Relaxed structures: Nb4ZnAlC2

In Nb4ZnAlC2, every Al atom was replaced by Si, Ga or Sn. Each began in the structure of Nb4ZnAlC2, and the atoms and the lattice relaxed within its symmetry.

Nb4ZnAlC2 (P-6m2), relaxed in LDA (VASP):
{"group": "P-6m2", "cell": {"a": 3.118, "c": 13.523}, "sites": [["Al", "1b", 0, 0, 0.5], ["C", "2h", "1/3", "2/3", 0.2462], ["Nb", "2g", 0, 0, 0.1589], ["Nb", "2i", "2/3", "1/3", 0.3366], ["Zn", "1e", "2/3", "1/3", 0]]}

Nb4ZnAlC2 (P-6m2), relaxed in N12 (VASP):
{"group": "P-6m2", "cell": {"a": 3.103, "c": 13.729}, "sites": [["Al", "1b", 0, 0, 0.5], ["C", "2h", "1/3", "2/3", 0.2476], ["Nb", "2g", 0, 0, 0.1623], ["Nb", "2i", "2/3", "1/3", 0.3356], ["Zn", "1e", "2/3", "1/3", 0]]}

Nb4ZnAlC2 (P-6m2), relaxed in HSEsol (our DFT code):
{"group": "P-6m2", "cell": {"a": 3.101, "c": 13.662}, "sites": [["Al", "1b", 0, 0, 0.5], ["C", "2h", "1/3", "2/3", 0.2474], ["Nb", "2g", 0, 0, 0.1616], ["Nb", "2i", "2/3", "1/3", 0.3368], ["Zn", "1e", "2/3", "1/3", 0]]}

Nb4ZnSiC2 (P-6m2), relaxed in LDA (VASP):
{"group": "P-6m2", "cell": {"a": 3.169, "c": 12.762}, "sites": [["C", "2h", "1/3", "2/3", 0.2552], ["Nb", "2g", 0, 0, 0.1653], ["Nb", "2i", "2/3", "1/3", 0.3512], ["Si", "1b", 0, 0, 0.5], ["Zn", "1e", "2/3", "1/3", 0]]}

Nb4ZnSiC2 (P-6m2), relaxed in N12 (VASP):
{"group": "P-6m2", "cell": {"a": 3.144, "c": 12.948}, "sites": [["C", "2h", "1/3", "2/3", 0.258], ["Nb", "2g", 0, 0, 0.1698], ["Nb", "2i", "2/3", "1/3", 0.3519], ["Si", "1b", 0, 0, 0.5], ["Zn", "1e", "2/3", "1/3", 0]]}

Nb4ZnSiC2 (P-6m2), relaxed in r2SCAN (our DFT code):
{"group": "P-6m2", "cell": {"a": 3.201, "c": 12.857}, "sites": [["C", "2h", "1/3", "2/3", 0.257], ["Nb", "2g", 0, 0, 0.1681], ["Nb", "2i", "2/3", "1/3", 0.353], ["Si", "1b", 0, 0, 0.5], ["Zn", "1e", "2/3", "1/3", 0]]}

Nb4ZnSiC2 (P-6m2), relaxed in HSE06 (our DFT code):
{"group": "P-6m2", "cell": {"a": 3.185, "c": 12.873}, "sites": [["C", "2h", "1/3", "2/3", 0.2587], ["Nb", "2g", 0, 0, 0.1711], ["Nb", "2i", "2/3", "1/3", 0.3532], ["Si", "1b", 0, 0, 0.5], ["Zn", "1e", "2/3", "1/3", 0]]}

Nb4ZnSiC2 (P-6m2), relaxed in HSEsol (our DFT code):
{"group": "P-6m2", "cell": {"a": 3.161, "c": 12.818}, "sites": [["C", "2h", "1/3", "2/3", 0.2576], ["Nb", "2g", 0, 0, 0.1693], ["Nb", "2i", "2/3", "1/3", 0.3523], ["Si", "1b", 0, 0, 0.5], ["Zn", "1e", "2/3", "1/3", 0]]}

Nb4ZnGaC2 (P-6m2), relaxed in LDA (VASP):
{"group": "P-6m2", "cell": {"a": 3.131, "c": 13.307}, "sites": [["C", "2h", "1/3", "2/3", 0.2488], ["Ga", "1b", 0, 0, 0.5], ["Nb", "2g", 0, 0, 0.1608], ["Nb", "2i", "2/3", "1/3", 0.34], ["Zn", "1e", "2/3", "1/3", 0]]}

Nb4ZnGaC2 (P-6m2), relaxed in N12 (VASP):
{"group": "P-6m2", "cell": {"a": 3.113, "c": 13.519}, "sites": [["C", "2h", "1/3", "2/3", 0.2503], ["Ga", "1b", 0, 0, 0.5], ["Nb", "2g", 0, 0, 0.1643], ["Nb", "2i", "2/3", "1/3", 0.3393], ["Zn", "1e", "2/3", "1/3", 0]]}

Nb4ZnGaC2 (P-6m2), relaxed in r2SCAN (our DFT code):
{"group": "P-6m2", "cell": {"a": 3.148, "c": 13.546}, "sites": [["C", "2h", "1/3", "2/3", 0.2493], ["Ga", "1b", 0, 0, 0.5], ["Nb", "2g", 0, 0, 0.1624], ["Nb", "2i", "2/3", "1/3", 0.3397], ["Zn", "1e", "2/3", "1/3", 0]]}

Nb4ZnGaC2 (P-6m2), relaxed in HSE06 (our DFT code):
{"group": "P-6m2", "cell": {"a": 3.131, "c": 13.587}, "sites": [["C", "2h", "1/3", "2/3", 0.2501], ["Ga", "1b", 0, 0, 0.5], ["Nb", "2g", 0, 0, 0.1645], ["Nb", "2i", "2/3", "1/3", 0.3396], ["Zn", "1e", "2/3", "1/3", 0]]}

Nb4ZnGaC2 (P-6m2), relaxed in HSEsol (our DFT code):
{"group": "P-6m2", "cell": {"a": 3.114, "c": 13.467}, "sites": [["C", "2h", "1/3", "2/3", 0.2498], ["Ga", "1b", 0, 0, 0.5], ["Nb", "2g", 0, 0, 0.1636], ["Nb", "2i", "2/3", "1/3", 0.3398], ["Zn", "1e", "2/3", "1/3", 0]]}

Nb4ZnSnC2 (P-6m2), relaxed in PBEsol (our DFT code):
{"group": "P-6m2", "cell": {"a": 3.169, "c": 13.677}, "sites": [["C", "2h", "1/3", "2/3", 0.2424], ["Nb", "2g", 0, 0, 0.1587], ["Nb", "2i", "2/3", "1/3", 0.3301], ["Sn", "1b", 0, 0, 0.5], ["Zn", "1e", "2/3", "1/3", 0]]}

Nb4ZnSnC2 (P-6m2), relaxed in LDA (VASP):
{"group": "P-6m2", "cell": {"a": 3.17, "c": 13.565}, "sites": [["C", "2h", "1/3", "2/3", 0.2418], ["Nb", "2g", 0, 0, 0.1571], ["Nb", "2i", "2/3", "1/3", 0.3304], ["Sn", "1b", 0, 0, 0.5], ["Zn", "1e", "2/3", "1/3", 0]]}

Nb4ZnSnC2 (P-6m2), relaxed in N12 (VASP):
{"group": "P-6m2", "cell": {"a": 3.155, "c": 13.727}, "sites": [["C", "2h", "1/3", "2/3", 0.2439], ["Nb", "2g", 0, 0, 0.1609], ["Nb", "2i", "2/3", "1/3", 0.3306], ["Sn", "1b", 0, 0, 0.5], ["Zn", "1e", "2/3", "1/3", 0]]}

Nb4ZnSnC2 (P-6m2), relaxed in HSEsol (our DFT code):
{"group": "P-6m2", "cell": {"a": 3.16, "c": 13.671}, "sites": [["C", "2h", "1/3", "2/3", 0.2436], ["Nb", "2g", 0, 0, 0.161], ["Nb", "2i", "2/3", "1/3", 0.3304], ["Sn", "1b", 0, 0, 0.5], ["Zn", "1e", "2/3", "1/3", 0]]}

Nb4ZnSiC2 (P-6m2), held on the lattice of Nb4ZnAlC2, relaxed in PBEsol (our DFT code):
{"group": "P-6m2", "cell": {"a": 3.115, "c": 13.653}, "sites": [["C", "2h", "1/3", "2/3", 0.257], ["Nb", "2g", 0, 0, 0.1702], ["Nb", "2i", "2/3", "1/3", 0.3494], ["Si", "1b", 0, 0, 0.5], ["Zn", "1e", "2/3", "1/3", 0]]}

Nb4ZnSiC2 (P-6m2), held on the lattice of Nb4ZnAlC2, relaxed in LDA (VASP):
{"group": "P-6m2", "cell": {"a": 3.117, "c": 13.523}, "sites": [["C", "2h", "1/3", "2/3", 0.2562], ["Nb", "2g", 0, 0, 0.1683], ["Nb", "2i", "2/3", "1/3", 0.3495], ["Si", "1b", 0, 0, 0.5], ["Zn", "1e", "2/3", "1/3", 0]]}

Nb4ZnSiC2 (P-6m2), held on the lattice of Nb4ZnAlC2, relaxed in N12 (VASP):
{"group": "P-6m2", "cell": {"a": 3.103, "c": 13.728}, "sites": [["C", "2h", "1/3", "2/3", 0.2601], ["Nb", "2g", 0, 0, 0.1741], ["Nb", "2i", "2/3", "1/3", 0.3512], ["Si", "1b", 0, 0, 0.5], ["Zn", "1e", "2/3", "1/3", 0]]}

Nb4ZnSiC2 (P-6m2), held on the lattice of Nb4ZnAlC2, relaxed in r2SCAN (our DFT code):
{"group": "P-6m2", "cell": {"a": 3.129, "c": 13.77}, "sites": [["C", "2h", "1/3", "2/3", 0.2579], ["Nb", "2g", 0, 0, 0.1709], ["Nb", "2i", "2/3", "1/3", 0.351], ["Si", "1b", 0, 0, 0.5], ["Zn", "1e", "2/3", "1/3", 0]]}

Nb4ZnSiC2 (P-6m2), held on the lattice of Nb4ZnAlC2, relaxed in HSE06 (our DFT code):
{"group": "P-6m2", "cell": {"a": 3.117, "c": 13.768}, "sites": [["C", "2h", "1/3", "2/3", 0.2596], ["Nb", "2g", 0, 0, 0.1741], ["Nb", "2i", "2/3", "1/3", 0.3513], ["Si", "1b", 0, 0, 0.5], ["Zn", "1e", "2/3", "1/3", 0]]}

Nb4ZnSiC2 (P-6m2), held on the lattice of Nb4ZnAlC2, relaxed in HSEsol (our DFT code):
{"group": "P-6m2", "cell": {"a": 3.101, "c": 13.661}, "sites": [["C", "2h", "1/3", "2/3", 0.2587], ["Nb", "2g", 0, 0, 0.1727], ["Nb", "2i", "2/3", "1/3", 0.3507], ["Si", "1b", 0, 0, 0.5], ["Zn", "1e", "2/3", "1/3", 0]]}
